Relaxed structures: GaAlNAs

The amount of C in GaAlNAs was varied, by putting it in place of one N atom (1-fold site) in cells of 32 and 16 atoms. In each cell the atoms and the lattice relaxed.

GaAlNAs (P3m1), relaxed in LDA (CP2K):
{"group": "P3m1", "cell": {"a": 3.553, "c": 11.821}, "sites": [["Al", "1a", 0, 0, 0.7471], ["Al", "1c", "2/3", "1/3", 0.4511], ["As", "1a", 0, 0, 0.5439], ["As", "1c", "2/3", "1/3", 0.837], ["Ga", "1a", 0, 0, 0.2491], ["Ga", "1c", "2/3", "1/3", 0.0427], ["N", "1a", 0, 0, 0.0858], ["N", "1c", "2/3", "1/3", 0.2933]]}

C substituting for N (1-fold site) in GaAlNAs (P3m1), 12.5% C, relaxed in r2SCAN (VASP):
{"group": "P3m1", "cell": {"a": 7.136, "c": 11.988}, "sites": [["Al", "1a", 0, 0, 0.4519], ["Al", "1c", "2/3", "1/3", 0.7445], ["Al", "3d", 0.0017, 0.5008, 0.4486], ["Al", "3d", 0.1667, 0.3335, 0.7477], ["As", "1a", 0, 0, 0.8402], ["As", "1c", "2/3", "1/3", 0.5427], ["As", "3d", 0.1672, 0.3345, 0.5468], ["As", "3d", 0.501, 0.002, 0.8382], ["C", "1a", 0, 0, 0.2898], ["Ga", "1a", 0, 0, 0.0476], ["Ga", "1c", "2/3", "1/3", 0.2484], ["Ga", "3d", 0.003, 0.5015, 0.0434], ["Ga", "3d", 0.1626, 0.3252, 0.2477], ["N", "1c", "2/3", "1/3", 0.0861], ["N", "3d", 0, 0.5, 0.293], ["N", "3d", 0.1693, 0.3387, 0.0841]]}

C substituting for N (1-fold site) in GaAlNAs (P3m1), 12.5% C, relaxed in PBEsol (VASP):
{"group": "P3m1", "cell": {"a": 7.098, "c": 12.06}, "sites": [["Al", "1a", 0, 0, 0.4501], ["Al", "1c", "2/3", "1/3", 0.7429], ["Al", "3d", 0.0027, 0.5014, 0.4466], ["Al", "3d", 0.1669, 0.3339, 0.7474], ["As", "1a", 0, 0, 0.8421], ["As", "1c", "2/3", "1/3", 0.5418], ["As", "3d", 0.1672, 0.3344, 0.5471], ["As", "3d", 0.5014, 0.0028, 0.8404], ["C", "1a", 0, 0, 0.2885], ["Ga", "1a", 0, 0, 0.0491], ["Ga", "1c", "2/3", "1/3", 0.2482], ["Ga", "3d", 0.0026, 0.5013, 0.0452], ["Ga", "3d", 0.1629, 0.3257, 0.2475], ["N", "1c", "2/3", "1/3", 0.0868], ["N", "3d", 0.0008, 0.5004, 0.2913], ["N", "3d", 0.1692, 0.3384, 0.0847]]}

C substituting for N (1-fold site) in GaAlNAs (P3m1), 12.5% C, relaxed in LDA (CP2K):
{"group": "P3m1", "cell": {"a": 7.046, "c": 11.942}, "sites": [["Al", "1a", 0, 0, 0.4517], ["Al", "1c", "2/3", "1/3", 0.7435], ["Al", "3d", 0.0022, 0.5011, 0.4478], ["Al", "3d", 0.1671, 0.3343, 0.7471], ["As", "1a", 0, 0, 0.84], ["As", "1c", "2/3", "1/3", 0.5421], ["As", "3d", 0.1673, 0.3347, 0.5468], ["As", "3d", 0.5012, 0.0023, 0.8389], ["C", "1a", 0, 0, 0.2906], ["Ga", "1a", 0, 0, 0.0468], ["Ga", "1c", "2/3", "1/3", 0.249], ["Ga", "3d", 0.0024, 0.5012, 0.0441], ["Ga", "3d", 0.1625, 0.3251, 0.2483], ["N", "1c", "2/3", "1/3", 0.0865], ["N", "3d", 0.0005, 0.5002, 0.2925], ["N", "3d", 0.1689, 0.3377, 0.0844]]}

C substituting for N (1-fold site) in GaAlNAs (P3m1), 25% C, relaxed in r2SCAN (VASP):
16
Lattice="1.7767 -3.0774 0 -3.5534 0 0 0 0 -24.1891" pbc="T T T"
As 0 -2.052 -22.246
Al 0 0 -21.071
As 0 0 -18.64
Al 0 -2.052 -17.512
N 0 -2.052 -15.633
Ga 0 0 -15.085
N 0 0 -13.148
Ga 0 -2.052 -12.609
As 0 -2.052 -10.173
Al 0 0 -9.05
As 0 0 -6.654
Al 0 -2.052 -5.38
C 0 -2.052 -3.459
Ga 0 0 -3.021
N 0 0 -0.986
Ga 0 -2.052 -0.705

C substituting for N (1-fold site) in GaAlNAs (P3m1), 25% C, relaxed in PBEsol (VASP):
16
Lattice="1.7642 -3.0557 0 -3.5285 0 0 0 0 -24.3554" pbc="T T T"
As 0 -2.037 -22.453
Al 0 0 -21.219
As 0 0 -18.776
Al 0 -2.037 -17.594
N 0 -2.037 -15.713
Ga 0 0 -15.173
N 0 0 -13.232
Ga 0 -2.037 -12.706
As 0 -2.037 -10.257
Al 0 0 -9.084
As 0 0 -6.682
Al 0 -2.037 -5.37
C 0 -2.037 -3.447
Ga 0 0 -3.062
N 0 0 -1.016
Ga 0 -2.037 -0.793

C substituting for N (1-fold site) in GaAlNAs (P3m1), 25% C, relaxed in LDA (CP2K):
16
Lattice="1.7515 -3.0336 0 -3.5029 0 0 0 0 -24.1349" pbc="T T T"
As 0 -2.022 -22.222
Al 0 0 -21.029
As 0 0 -18.606
Al 0 -2.022 -17.452
N 0 -2.022 -15.589
Ga 0 0 -15.047
N 0 0 -13.114
Ga 0 -2.022 -12.583
As 0 -2.022 -10.154
Al 0 0 -9.012
As 0 0 -6.631
Al 0 -2.022 -5.345
C 0 -2.022 -3.446
Ga 0 0 -3.033
N 0 0 -0.995
Ga 0 -2.022 -0.721
